Relaxed structures: Mg3Pt12Bi

One point defect at a time was put into Mg3Pt12Bi: Mg vacancy (site 2 of 2); Pt vacancy (site 1 of 5); Pt vacancy (site 5 of 5). The perfect cell has 32 atoms. Its lattice was held, and the atoms relaxed.

Mg3Pt12Bi (P4/mmm), relaxed in r2SCAN:
{"group": "P4/mmm", "cell": {"a": 3.961, "c": 16.067}, "sites": [["Bi", "1b", 0, 0, 0.5], ["Mg", "1a", 0, 0, 0], ["Mg", "2g", 0, 0, 0.2405], ["Pt", "1c", 0.5, 0.5, 0], ["Pt", "1d", 0.5, 0.5, 0.5], ["Pt", "2h", 0.5, 0.5, 0.2425], ["Pt", "4i", 0, 0.5, 0.1209], ["Pt", "4i", 0, 0.5, 0.3626]]}

Mg3Pt12Bi (P4/mmm), relaxed in PBEsol:
{"group": "P4/mmm", "cell": {"a": 3.945, "c": 15.956}, "sites": [["Bi", "1b", 0, 0, 0.5], ["Mg", "1a", 0, 0, 0], ["Mg", "2g", 0, 0, 0.2408], ["Pt", "1c", 0.5, 0.5, 0], ["Pt", "1d", 0.5, 0.5, 0.5], ["Pt", "2h", 0.5, 0.5, 0.243], ["Pt", "4i", 0, 0.5, 0.1211], ["Pt", "4i", 0, 0.5, 0.3633]]}

A neutral Mg vacancy (site 2 of 2) in Mg3Pt12Bi (P4/mmm), 32-atom cell, relaxed in r2SCAN:
{"group": "I4mm", "cell": {"a": 5.602, "c": 32.134}, "sites": [["Bi", "2a", 0, 0, 0.2489], ["Bi", "2a", 0, 0, 0.7436], ["Mg", "2a", 0, 0, 0.0002], ["Mg", "2a", 0, 0, 0.3793], ["Mg", "2a", 0, 0, 0.5029], ["Mg", "2a", 0, 0, 0.62], ["Mg", "2a", 0, 0, 0.8795], ["Pt", "4b", 0, 0.5, 0.0012], ["Pt", "4b", 0, 0.5, 0.1206], ["Pt", "4b", 0, 0.5, 0.2517], ["Pt", "4b", 0, 0.5, 0.3791], ["Pt", "8c", 0.2441, 0.2441, 0.0625], ["Pt", "8c", 0.2456, 0.2456, 0.1787], ["Pt", "8c", 0.2489, 0.2489, 0.8187], ["Pt", "8c", 0.2497, 0.2497, 0.9401]]}

A neutral Mg vacancy (site 2 of 2) in Mg3Pt12Bi (P4/mmm), 32-atom cell, relaxed in PBEsol:
{"group": "I4mm", "cell": {"a": 5.579, "c": 31.912}, "sites": [["Bi", "2a", 0, 0, 0.2491], ["Bi", "2a", 0, 0, 0.7451], ["Mg", "2a", 0, 0, 0.0003], ["Mg", "2a", 0, 0, 0.3792], ["Mg", "2a", 0, 0, 0.5028], ["Mg", "2a", 0, 0, 0.6203], ["Mg", "2a", 0, 0, 0.8794], ["Pt", "4b", 0, 0.5, 0.0012], ["Pt", "4b", 0, 0.5, 0.1211], ["Pt", "4b", 0, 0.5, 0.2506], ["Pt", "4b", 0, 0.5, 0.3787], ["Pt", "8c", 0.2441, 0.2441, 0.0628], ["Pt", "8c", 0.2459, 0.2459, 0.1792], ["Pt", "8c", 0.2491, 0.2491, 0.8181], ["Pt", "8c", 0.2497, 0.2497, 0.94]]}

A neutral Pt vacancy (site 1 of 5) in Mg3Pt12Bi (P4/mmm), 32-atom cell, relaxed in r2SCAN:
{"group": "I4/mmm", "cell": {"a": 5.602, "c": 32.134}, "sites": [["Bi", "4d", 0, 0.5, 0.25], ["Mg", "4c", 0, 0.5, 0], ["Mg", "8g", 0, 0.5, 0.1197], ["Pt", "2b", 0, 0, 0.5], ["Pt", "4e", 0, 0, 0.1204], ["Pt", "4e", 0, 0, 0.2475], ["Pt", "4e", 0, 0, 0.3792], ["Pt", "16m", 0.2466, 0.2466, 0.0599], ["Pt", "16m", 0.2488, 0.2488, 0.3192]]}

A neutral Pt vacancy (site 1 of 5) in Mg3Pt12Bi (P4/mmm), 32-atom cell, relaxed in PBEsol:
{"group": "I4/mmm", "cell": {"a": 5.579, "c": 31.912}, "sites": [["Bi", "4d", 0, 0.5, 0.25], ["Mg", "4c", 0, 0.5, 0], ["Mg", "8g", 0, 0.5, 0.1199], ["Pt", "2b", 0, 0, 0.5], ["Pt", "4e", 0, 0, 0.1207], ["Pt", "4e", 0, 0, 0.248], ["Pt", "4e", 0, 0, 0.3789], ["Pt", "16m", 0.2468, 0.2468, 0.06], ["Pt", "16m", 0.249, 0.249, 0.3187]]}

A neutral Pt vacancy (site 5 of 5) in Mg3Pt12Bi (P4/mmm), 32-atom cell, relaxed in r2SCAN:
31
Lattice="-3.9613 3.9613 0 -3.9613 -3.9613 0 3.9613 0 16.0672" pbc="T T T"
Pt -5.937 -1.981 0.008
Pt -1.985 -1.981 0.008
Mg -3.961 -0.004 0.015
Mg 0 0.004 0.015
Pt -3.961 1.981 1.925
Pt -3.961 -1.981 1.997
Pt -5.942 0 1.979
Pt -1.981 0 1.979
Pt -1.957 -1.981 3.943
Mg -3.961 -0.074 3.932
Mg 0 0.074 3.932
Pt -2.004 1.981 3.943
Pt -5.942 0 5.849
Pt -1.981 0 5.849
Pt -3.961 1.981 5.804
Bi -3.961 -0.184 7.873
Bi 0 0.184 7.873
Pt -1.801 -1.981 8.08
Pt -2.161 1.981 8.08
Pt -1.981 0 10.196
Pt 1.981 0 10.196
Pt 0 1.981 10.212
Pt 0 -1.981 10.26
Pt -1.977 -1.981 12.161
Mg -3.961 -0.001 12.173
Mg 0 0.001 12.173
Pt -1.984 1.981 12.161
Pt 0 -1.981 14.135
Pt -1.981 0 14.119
Pt 1.981 0 14.119
Pt 0 1.981 14.117

A neutral Pt vacancy (site 5 of 5) in Mg3Pt12Bi (P4/mmm), 32-atom cell, relaxed in PBEsol:
31
Lattice="-3.9447 3.9447 0 -3.9447 -3.9447 0 3.9447 0 15.9561" pbc="T T T"
Pt -1.975 -1.972 0.009
Mg -3.945 -0.003 0.014
Mg 0 0.003 0.014
Pt -1.97 1.972 0.009
Pt -3.945 1.972 1.924
Pt -3.945 -1.972 1.979
Pt -5.917 0 1.967
Pt -1.972 0 1.967
Pt -1.943 -1.972 3.92
Mg -3.945 -0.079 3.914
Mg 0 0.079 3.914
Pt -2.001 1.972 3.92
Pt -5.917 0 5.821
Pt -1.972 0 5.821
Pt -3.945 1.972 5.776
Bi -3.945 -0.201 7.826
Bi 0 0.201 7.826
Pt -1.775 -1.972 8.017
Pt -2.17 1.972 8.017
Pt -1.972 0 10.11
Pt 1.972 0 10.11
Pt 0 1.972 10.135
Pt 0 -1.972 10.178
Pt -1.97 -1.972 12.068
Mg -3.945 -0.001 12.086
Mg 0 0.001 12.086
Pt -1.975 1.972 12.068
Pt 0 -1.972 14.031
Pt -1.972 0 14.019
Pt 1.972 0 14.019
Pt 0 1.972 14.019
